Relaxed structures: InGeTe

Sheets with different numbers of (0001) layers were taken from layered InGeTe, stacked as in the bulk. Indices refer to the conventional cell of the ordered crystal (R-3m). Each sheet stands free in vacuum, and its atoms and in-plane lattice relaxed.

InGeTe (R-3m), relaxed in rVV10 (our DFT code):
{"group": "R-3m", "cell": {"a": 4.298, "c": 36.837}, "sites": [["Ge", "6c", 0, 0, 0.1769], ["In", "6c", 0, 0, 0.2498], ["Te", "6c", 0, 0, 0.3775]]}

InGeTe (R-3m), relaxed in PBEsol+D3(BJ) (SIESTA):
{"group": "R-3m", "cell": {"a": 4.179, "c": 35.73}, "sites": [["Ge", "6c", 0, 0, 0.1771], ["In", "6c", 0, 0, 0.2503], ["Te", "6c", 0, 0, 0.3756]]}

A sheet of InGeTe (R-3m), 1 layer, relaxed in r2SCAN+D3(BJ) (our DFT code):
6
Lattice="4.1892 0 0 -2.0946 3.628 0 0 0 22.0264" pbc="T T F"
Te 2.095 1.209 6.57
In 0 2.419 8.006
Ge 0 2.419 10.626
Ge 0 0 11.4
In 0 0 14.02
Te 2.095 1.209 15.457

A sheet of InGeTe (R-3m), 1 layer, relaxed in rVV10 (our DFT code):
6
Lattice="4.2938 0 0 -2.1469 3.7185 0 0 0 22.0264" pbc="T T F"
Te 2.147 1.24 6.503
In 0 2.479 7.951
Ge 0 2.479 10.633
Ge 0 0 11.393
In 0 0 14.075
Te 2.147 1.24 15.524

A sheet of InGeTe (R-3m), 1 layer, relaxed in PBEsol+D3(BJ) (SIESTA):
6
Lattice="4.1686 0 0 -2.0843 3.6101 0 0 0 22.0264" pbc="T T F"
Te 2.084 1.203 6.548
In 0 2.407 8.01
Ge 0 2.407 10.623
Ge 0 0 11.404
In 0 0 14.016
Te 2.084 1.203 15.478

A sheet of InGeTe (R-3m), 2 layers, relaxed in r2SCAN+D3(BJ) (our DFT code):
12
Lattice="4.191 0 0 -2.0955 3.6295 0 0 0 34.3053" pbc="T T F"
Te 2.095 1.21 6.564
In 0 2.42 8
Ge 0 2.42 10.621
Ge 0 0 11.391
In 0 0 14.009
Te 2.095 1.21 15.445
Te 0 0 18.861
In 2.095 1.21 20.296
Ge 2.095 1.21 22.915
Ge 0 2.42 23.684
In 0 2.42 26.305
Te 0 0 27.741

A sheet of InGeTe (R-3m), 2 layers, relaxed in rVV10 (our DFT code):
12
Lattice="4.2949 0 0 -2.1474 3.7195 0 0 0 34.3053" pbc="T T F"
Te 2.147 1.24 6.514
In 0 2.48 7.962
Ge 0 2.48 10.643
Ge 0 0 11.402
In 0 0 14.083
Te 2.147 1.24 15.537
Te 0 0 18.769
In 2.147 1.24 20.222
Ge 2.147 1.24 22.903
Ge 0 2.48 23.662
In 0 2.48 26.344
Te 0 0 27.792

A sheet of InGeTe (R-3m), 2 layers, relaxed in PBEsol+D3(BJ) (SIESTA):
12
Lattice="4.1803 0 0 -2.0901 3.6202 0 0 0 34.3053" pbc="T T F"
Te 2.09 1.207 6.751
In 0 2.413 8.207
Ge 0 2.413 10.822
Ge 0 0 11.574
In 0 0 14.187
Te 2.09 1.207 15.645
Te 0 0 18.66
In 2.09 1.207 20.118
Ge 2.09 1.207 22.731
Ge 0 2.413 23.484
In 0 2.413 26.099
Te 0 0 27.554
